Relaxed structures: ThCuAsO

In ThCuAsO, a fraction x of the Cu atoms was replaced by Ag. Every composition used one cell of 16 atoms with 4 of these sites, and the atoms and the lattice relaxed.

ThCuAsO (P4/nmm), relaxed in PBEsol (VASP):
{"group": "P4/nmm", "origin": 2, "cell": {"a": 3.944, "c": 8.295}, "sites": [["As", "2c", 0.25, 0.25, 0.177], ["Cu", "2a", 0.25, 0.75, 0], ["O", "2b", 0.25, 0.75, 0.5], ["Th", "2c", 0.25, 0.25, 0.6624]]}

Th4Cu3AgAs4O4 (I-42m), relaxed in PBEsol (VASP):
{"group": "I-42m", "cell": {"a": 5.606, "c": 16.822}, "sites": [["Ag", "2a", 0, 0, 0], ["As", "8i", 0.241, 0.241, 0.5921], ["Cu", "2b", 0, 0, 0.5], ["Cu", "4c", 0, 0.5, 0], ["O", "4d", 0, 0.5, 0.25], ["O", "4e", 0, 0, 0.2491], ["Th", "8i", 0.2491, 0.2491, 0.8296]]}

Th2CuAgAs2O2 (P-4m2), relaxed in PBEsol (VASP):
{"group": "P-4m2", "cell": {"a": 3.976, "c": 8.557}, "sites": [["Ag", "1a", 0, 0, 0], ["As", "2g", 0, 0.5, 0.8075], ["Cu", "1b", 0.5, 0.5, 0], ["O", "1c", 0.5, 0.5, 0.5], ["O", "1d", 0, 0, 0.5], ["Th", "2g", 0, 0.5, 0.3438]]}

Th4CuAg3As4O4 (I-42m), relaxed in PBEsol (VASP):
{"group": "I-42m", "cell": {"a": 5.65, "c": 17.31}, "sites": [["Ag", "2a", 0, 0, 0], ["Ag", "4c", 0, 0.5, 0], ["As", "8i", 0.2418, 0.2418, 0.4009], ["Cu", "2b", 0, 0, 0.5], ["O", "4d", 0, 0.5, 0.25], ["O", "4e", 0, 0, 0.2492], ["Th", "8i", 0.2489, 0.2489, 0.1732]]}

ThAgAsO (P4/nmm), relaxed in r2SCAN (VASP):
{"group": "P4/nmm", "origin": 2, "cell": {"a": 4.026, "c": 9.051}, "sites": [["Ag", "2a", 0.25, 0.75, 0], ["As", "2c", 0.25, 0.25, 0.2058], ["O", "2b", 0.25, 0.75, 0.5], ["Th", "2c", 0.25, 0.25, 0.6479]]}

ThAgAsO (P4/nmm), relaxed in PBEsol (VASP):
{"group": "P4/nmm", "origin": 2, "cell": {"a": 4.008, "c": 8.78}, "sites": [["Ag", "2a", 0.25, 0.75, 0], ["As", "2c", 0.25, 0.25, 0.2047], ["O", "2b", 0.25, 0.75, 0.5], ["Th", "2c", 0.25, 0.25, 0.6509]]}
